Relaxed structures: SrSnS3

The amount of In in SrSnS3 was varied, by putting it in place of one Sn atom in cells of 40 and 20 atoms. In each cell the atoms and the lattice relaxed.

In substituting for Sn in SrSnS3 (Pnma), 12.5% In, spin-polarized, relaxed in PBEsol (VASP):
40
Lattice="0 -7.759 0 8.0744 0 -0.0198 -0.0341 3.8795 14.1578" pbc="T T T"
S 1.175 -6.789 0.064
S 1.173 -2.91 0.069
Sn 5.458 -6.789 0.836
Sn 5.463 -2.91 0.817
S 3.815 -4.841 1.459
S 3.815 -0.978 1.459
Sr 0.692 -4.857 2.547
Sr 0.692 -0.962 2.547
S 6.487 -2.91 3.039
S 6.497 -6.789 3.058
S 2.452 -2.91 4.011
S 2.491 0.97 3.95
Sr 4.695 -4.852 4.572
Sr 4.695 -0.967 4.572
S 7.817 -4.809 5.59
S 7.817 -1.011 5.59
Sn 1.393 -2.91 6.245
In 1.409 0.97 6.189
S 5.197 -2.91 7.005
S 5.174 0.97 7.003
S 2.852 -4.8 7.171
S 2.852 -1.019 7.171
Sn 6.659 -4.87 7.912
Sn 6.659 -0.95 7.912
S 0.185 -2.91 8.605
S 0.201 0.97 8.605
Sr 3.303 0.97 9.532
Sr 3.324 -2.91 9.562
S 5.567 -4.852 10.127
S 5.567 -0.967 10.127
S 1.545 -0.971 11.088
S 1.545 2.91 11.088
Sr 7.353 -2.91 11.602
Sr 7.358 0.97 11.586
S 4.238 0.97 12.649
S 4.242 -2.91 12.665
Sn 2.593 -0.967 13.302
Sn 2.593 2.907 13.302
S 6.882 -0.975 14.063
S 6.882 2.915 14.063

In substituting for Sn in SrSnS3 (Pnma), 25% In, spin-polarized, relaxed in PBEsol (VASP):
20
Lattice="0 -3.885 0 -8.0232 0 0.0287 0.0491 0 -14.2216" pbc="T T T"
S -6.814 -2.914 -14.13
Sn -2.534 -2.914 -13.371
S -4.175 -0.971 -12.75
Sr -7.262 -0.971 -11.62
S -1.512 -2.914 -11.148
S -5.495 -2.914 -10.217
Sr -3.305 -0.971 -9.618
S -0.238 -0.971 -8.558
In -6.59 -2.914 -7.978
S -2.836 -2.914 -7.19
S -5.153 -0.971 -6.928
Sn -1.346 -0.971 -6.239
S -7.804 -2.914 -5.515
Sr -4.72 -2.914 -4.609
S -2.476 -0.971 -4.041
S -6.465 -0.971 -3.048
Sr -0.697 -2.914 -2.568
S -3.77 -2.914 -1.482
Sn -5.415 -0.971 -0.839
S -1.131 -0.971 -0.079
